Relaxed structures: HfNi2Si2

In HfNi2Si2, every Hf atom was replaced by Ca, Sc or Lu. Each began in the structure of HfNi2Si2, and the atoms and the lattice relaxed within its symmetry.

HfNi2Si2 (I4/mmm), relaxed in PBE (VASP):
{"group": "I4/mmm", "cell": {"a": 3.753, "c": 9.69}, "sites": [["Hf", "2a", 0, 0, 0], ["Ni", "4d", 0, 0.5, 0.25], ["Si", "4e", 0, 0, 0.3811]]}

CaNi2Si2 (I4/mmm), relaxed in PBE (VASP):
{"group": "I4/mmm", "cell": {"a": 4.004, "c": 9.654}, "sites": [["Ca", "2a", 0, 0, 0], ["Ni", "4d", 0, 0.5, 0.25], ["Si", "4e", 0, 0, 0.3696]]}

ScNi2Si2 (I4/mmm), relaxed in PBE (VASP):
{"group": "I4/mmm", "cell": {"a": 3.82, "c": 9.602}, "sites": [["Ni", "4d", 0, 0.5, 0.25], ["Sc", "2a", 0, 0, 0], ["Si", "4e", 0, 0, 0.379]]}

LuNi2Si2 (I4/mmm), relaxed in PBE (VASP):
{"group": "I4/mmm", "cell": {"a": 3.92, "c": 9.511}, "sites": [["Lu", "2a", 0, 0, 0], ["Ni", "4d", 0, 0.5, 0.25], ["Si", "4e", 0, 0, 0.3751]]}

LuNi2Si2 (I4/mmm), held on the lattice of HfNi2Si2, relaxed in PBE (VASP):
{"group": "I4/mmm", "cell": {"a": 3.753, "c": 9.69}, "sites": [["Lu", "2a", 0, 0, 0], ["Ni", "4d", 0, 0.5, 0.25], ["Si", "4e", 0, 0, 0.3799]]}
